Computed properties of Pb2CuTeO6 (Fm-3m)

Pb2CuTeO6 was derived from Ba2CuTeO6 (I4/m) by replacing Ba by Pb.

GPAW relaxed the cell in PBEsol, with GPAW's PBE PAW data sets, plane waves to 800 eV, Gaussian smearing of 0.1 eV. A copy was also relaxed with the machine-learned potential MACE-MPA-0.

Computing times, on virtual CPUs of a shared server
Method | k-points | One run
PBEsol (GPAW) | 8×8×8 | 1.7 min on 6 CPUs
r2SCAN+rVV10 (VASP) | 8×8×8 | not given
MACE-MPA-0 | n/a | under 1 s on 1 CPU
One run is the wall time to compute the 10-atom cell from scratch, at fixed geometry with those k-points, plus any analysis of its bands, orbitals and charges, which differs between methods.

A machine-learned potential finds that this structure, once disturbed, distorts and gains at least 53 meV per atom. The density of states is a broadened average over interpolated bands, and can be 20% or more from the value at the Fermi level itself. A review of the runs doubts the density of states from PBEsol (GPAW) and r2SCAN+rVV10 (VASP), as a missing or small moment may come from starting with too little spin, or none.

{"space_group": "Fm-3m (No. 225)", "abc_angstrom": [7.945, 7.945, 7.945], "angles": [90, 90, 90], "sites": [["O", "24e", 0, 0, 0.2562], ["Cu", "4a", 0, 0, 0], ["Te", "4b", 0, 0, 0.5], ["Pb", "8c", 0.25, 0.25, 0.25]]}

At 0 K, MACE-MPA-0 finds it unstable, with imaginary vibration at the zone centre (down to 170i cm⁻¹).

Method | Formation energy (eV/atom) | Volume per atom (Å³) | Density of states at E_F (states/eV per atom)
PBEsol | −0.983 | 12.54 | 0.30
MACE-MPA-0 | −1.074 | 13.60 | n/a

It has no band gap in PBEsol, and the states at the Fermi level are mainly Cu d and O p.